Relaxed structures: Fe4Ni

Films of Fe4Ni with (110) faces were cut to different thicknesses. Each has the bulk's composition, and bare surfaces. Indices refer to the conventional cell of the ordered crystal (I4/m). On the cubic axes of the simpler crystal in which Fe and Ni aren't told apart, (110) is of the type {310}. The in-plane lattice was held at the bulk's, and all atoms relaxed.

The (110) surface of Fe4Ni (I4/m), 8.8 Å film, spin-polarized, relaxed in PBEsol (VASP):
10
Lattice="2.8349 0 0 -1.4174 4.4235 0 0 0 20.9992" pbc="T T F"
Fe 1.417 3.571 6.593
Fe 0 1.794 7.352
Ni 1.417 0.018 8.302
Fe 1.417 2.63 9.155
Fe 0 0.889 10.093
Fe 0 3.535 10.906
Fe 1.417 1.793 11.844
Ni 1.417 4.406 12.697
Fe 0 2.63 13.647
Fe 1.417 0.853 14.406
